Relaxed structures: RbN3

In RbN3, one Rb atom in 8 was replaced by K or Cs. All runs used one cell of 32 atoms, in which the atoms and the lattice relaxed.

RbN3 (I4/mcm), relaxed in HSE06 (VASP):
{"group": "I4/mcm", "cell": {"a": 6.376, "c": 7.607}, "sites": [["N", "4d", 0, 0.5, 0], ["N", "8h", 0.1303, 0.3697, 0.5], ["Rb", "4a", 0, 0, 0.25]]}

RbN3 (I4/mcm), relaxed in vdW-DF2 (VASP):
{"group": "I4/mcm", "cell": {"a": 6.39, "c": 7.541}, "sites": [["N", "4d", 0, 0.5, 0], ["N", "8h", 0.1319, 0.3681, 0.5], ["Rb", "4a", 0, 0, 0.25]]}

K substituting for Rb in RbN3 (I4/mcm), 1 in 8, relaxed in HSE06 (VASP):
{"group": "I422", "cell": {"a": 8.979, "c": 15.116}, "sites": [["K", "2a", 0, 0, 0], ["N", "16k", 0.1183, 0.246, 0.8787], ["N", "16k", 0.1201, 0.2508, 0.3744], ["N", "16k", 0.2476, 0.2491, 0.1234], ["Rb", "2b", 0, 0, 0.5], ["Rb", "4c", 0, 0.5, 0], ["Rb", "4d", 0, 0.5, 0.25], ["Rb", "4e", 0, 0, 0.2489]]}

K substituting for Rb in RbN3 (I4/mcm), 1 in 8, relaxed in PBEsol (VASP):
{"group": "I422", "cell": {"a": 8.824, "c": 14.813}, "sites": [["K", "2a", 0, 0, 0], ["N", "16k", 0.1146, 0.2461, 0.8788], ["N", "16k", 0.1167, 0.2506, 0.3745], ["N", "16k", 0.2477, 0.249, 0.1234], ["Rb", "2b", 0, 0, 0.5], ["Rb", "4c", 0, 0.5, 0], ["Rb", "4d", 0, 0.5, 0.25], ["Rb", "4e", 0, 0, 0.249]]}

K substituting for Rb in RbN3 (I4/mcm), 1 in 8, relaxed in r2SCAN (VASP):
{"group": "I422", "cell": {"a": 8.887, "c": 14.814}, "sites": [["K", "2a", 0, 0, 0], ["N", "16k", 0.1157, 0.2457, 0.8792], ["N", "16k", 0.1183, 0.2505, 0.3742], ["N", "16k", 0.2476, 0.2487, 0.1233], ["Rb", "2b", 0, 0, 0.5], ["Rb", "4c", 0, 0.5, 0], ["Rb", "4d", 0, 0.5, 0.25], ["Rb", "4e", 0, 0, 0.249]]}

K substituting for Rb in RbN3 (I4/mcm), 1 in 8, relaxed in vdW-DF2 (VASP):
{"group": "I422", "cell": {"a": 9.001, "c": 14.979}, "sites": [["K", "2a", 0, 0, 0], ["N", "16k", 0.1165, 0.2456, 0.8793], ["N", "16k", 0.1189, 0.2505, 0.3744], ["N", "16k", 0.2476, 0.2488, 0.1232], ["Rb", "2b", 0, 0, 0.5], ["Rb", "4c", 0, 0.5, 0], ["Rb", "4d", 0, 0.5, 0.25], ["Rb", "4e", 0, 0, 0.249]]}

Cs substituting for Rb in RbN3 (I4/mcm), 1 in 8, relaxed in HSE06 (VASP):
{"group": "I422", "cell": {"a": 9.063, "c": 15.377}, "sites": [["Cs", "2a", 0, 0, 0], ["N", "16k", 0.1195, 0.2493, 0.3762], ["N", "16k", 0.1215, 0.2548, 0.87], ["N", "16k", 0.2472, 0.249, 0.6269], ["Rb", "2b", 0, 0, 0.5], ["Rb", "4c", 0, 0.5, 0], ["Rb", "4d", 0, 0.5, 0.25], ["Rb", "4e", 0, 0, 0.2519]]}

Cs substituting for Rb in RbN3 (I4/mcm), 1 in 8, relaxed in PBEsol (VASP):
{"group": "I422", "cell": {"a": 8.903, "c": 15.059}, "sites": [["Cs", "2a", 0, 0, 0], ["N", "16k", 0.1158, 0.2494, 0.3762], ["N", "16k", 0.1179, 0.2545, 0.8699], ["N", "16k", 0.2474, 0.2489, 0.627], ["Rb", "2b", 0, 0, 0.5], ["Rb", "4c", 0, 0.5, 0], ["Rb", "4d", 0, 0.5, 0.25], ["Rb", "4e", 0, 0, 0.2518]]}

Cs substituting for Rb in RbN3 (I4/mcm), 1 in 8, relaxed in r2SCAN (VASP):
{"group": "I422", "cell": {"a": 8.968, "c": 15.09}, "sites": [["Cs", "2a", 0, 0, 0], ["N", "16k", 0.1169, 0.2497, 0.3763], ["N", "16k", 0.1196, 0.2548, 0.869], ["N", "16k", 0.2474, 0.2486, 0.6273], ["Rb", "2b", 0, 0, 0.5], ["Rb", "4c", 0, 0.5, 0], ["Rb", "4d", 0, 0.5, 0.25], ["Rb", "4e", 0, 0, 0.2522]]}

Cs substituting for Rb in RbN3 (I4/mcm), 1 in 8, relaxed in vdW-DF2 (VASP):
{"group": "I422", "cell": {"a": 9.085, "c": 15.265}, "sites": [["Cs", "2a", 0, 0, 0], ["N", "16k", 0.1176, 0.2498, 0.3763], ["N", "16k", 0.1203, 0.255, 0.8691], ["N", "16k", 0.2473, 0.2487, 0.6273], ["Rb", "2b", 0, 0, 0.5], ["Rb", "4c", 0, 0.5, 0], ["Rb", "4d", 0, 0.5, 0.25], ["Rb", "4e", 0, 0, 0.2522]]}
